Relaxed structures: PtTe2

Films of PtTe2 with (10-10) faces were cut to different thicknesses. Each has the bulk's composition, and bare surfaces. The in-plane lattice was held at the bulk's, and all atoms relaxed.

PtTe2 (P-3m1), relaxed in PBEsol (GPAW):
{"group": "P-3m1", "cell": {"a": 4.037, "c": 5.121}, "sites": [["Pt", "1a", 0, 0, 0], ["Te", "2d", "1/3", "2/3", 0.2627]]}

The (10-10) surface of PtTe2 (P-3m1), 3.5 Å film, relaxed in PBEsol (GPAW):
3
Lattice="4.0373 0 0 0 5.1213 0 0 0 15.3393" pbc="T T F"
Te 0 1.429 6.822
Pt 2.019 0 7.67
Te 0 3.693 8.518

The (10-10) surface of PtTe2 (P-3m1), 7.0 Å film, relaxed in PBEsol (GPAW):
6
Lattice="4.0373 0 0 0 5.1213 0 0 0 18.8482" pbc="T T F"
Te 0 1.346 6.731
Pt 2.019 0.001 7.763
Te 0 3.663 8.604
Te 2.019 1.458 10.245
Pt 0 5.12 11.085
Te 2.019 3.775 12.117

The (10-10) surface of PtTe2 (P-3m1), 10.5 Å film, relaxed in PBEsol (GPAW):
9
Lattice="4.0373 0 0 0 5.1213 0 0 0 22.3572" pbc="T T F"
Te 0 1.396 6.664
Pt 2.019 0.051 7.715
Te 0 3.7 8.55
Te 2.019 1.398 10.193
Pt 0 0 11.179
Te 2.019 3.723 12.164
Te 0 1.422 13.807
Pt 2.019 5.07 14.643
Te 0 3.725 15.693

The (10-10) surface of PtTe2 (P-3m1), 14.0 Å film, relaxed in PBEsol (GPAW):
12
Lattice="4.0373 0 0 0 5.1213 0 0 0 25.8661" pbc="T T F"
Te 0 1.47 6.664
Pt 2.019 0.162 7.732
Te 0 3.849 8.666
Te 2.019 1.456 10.119
Pt 0 0.08 11.166
Te 2.019 3.793 12.195
Te 0 1.329 13.671
Pt 2.019 5.042 14.7
Te 0 3.665 15.747
Te 2.019 1.273 17.201
Pt 0 4.96 18.134
Te 2.019 3.652 19.202
